Monoclinic NbReGe4 from first principles

The starting structure is that of WSi2 (I4/mmm), with Si replaced by Ge and W replaced by equal parts of Nb and Re in one ordered arrangement.

PBEsol: plane-wave DFT (GPAW), gave the structure
MACE-MPA-0: machine-learned potential, relaxed for itself

Computing times, on virtual CPUs of a shared server
Method | k-points | One run
PBEsol (GPAW) | 12×12×6 | 2.4 min on 8 CPUs
MACE-MPA-0 | n/a | under 1 s on 1 CPU
One run is the wall time to compute the 6-atom cell from scratch, at fixed geometry with those k-points, plus any analysis of its bands, orbitals and charges, which differs between methods.

The density of states is a broadened average over interpolated bands, and can be 20% or more from the value at the Fermi level itself.

{"space_group": "C2/m (No. 12)", "abc_angstrom": [8.911, 3.297, 6.664], "angles": [90, 111.94, 90], "sites": [["Ge", "4i", 0.338, 0, 0.1672], ["Ge", "4i", 0.664, 0, 0.3284], ["Nb", "2c", 0, 0, 0.5], ["Re", "2a", 0, 0, 0]]}

Property | Method and value
Formation energy (eV/atom) | PBEsol gives −0.208, MACE-MPA-0 gives −0.095
Volume per atom (Å³) | PBEsol gives 15.14, MACE-MPA-0 gives 15.59
Bulk modulus (GPa) | MACE-MPA-0 gives 147
Density of states at E_F (states/eV per atom) | PBEsol gives 0.32

It has no band gap in PBEsol, and the states at the Fermi level are mainly Re d and Nb d.

At 0 K, MACE-MPA-0 finds no imaginary vibration in a supercell of 48 atoms.